Relaxed structures: SrTiO3

In SrTiO3, every Sr atom was replaced by Mg, Ca, Ba or Pb. Each began in the structure of SrTiO3, and the atoms and the lattice relaxed within its symmetry.

PbTiO3 (I4/mcm), unstable to distortion according to a learned potential, relaxed in PBE (Quantum ESPRESSO):
{"group": "I4/mcm", "cell": {"a": 5.604, "c": 7.95}, "sites": [["O", "4a", 0, 0, 0.25], ["O", "8h", 0.2327, 0.2673, 0], ["Pb", "4b", 0, 0.5, 0.25], ["Ti", "4c", 0, 0, 0]]}
